Relaxed structures: Hf2CO

In Hf2CO, every C atom was replaced by B, N or Si. Each began in the structure of Hf2CO, and the atoms and the lattice relaxed within its symmetry.

Hf2NO (R-3m), unstable to distortion according to a learned potential, relaxed in PBEsol (GPAW):
{"group": "R-3m", "cell": {"a": 3.208, "c": 15.505}, "sites": [["Hf", "6c", 0, 0, 0.2558], ["N", "3a", 0, 0, 0], ["O", "3b", 0, 0, 0.5]]}

Hf2BO (R-3m), held on the lattice of Hf2CO, relaxed in PBEsol (GPAW):
{"group": "R-3m", "cell": {"a": 3.234, "c": 15.912}, "sites": [["B", "3a", 0, 0, 0], ["Hf", "6c", 0, 0, 0.2525], ["O", "3b", 0, 0, 0.5]]}
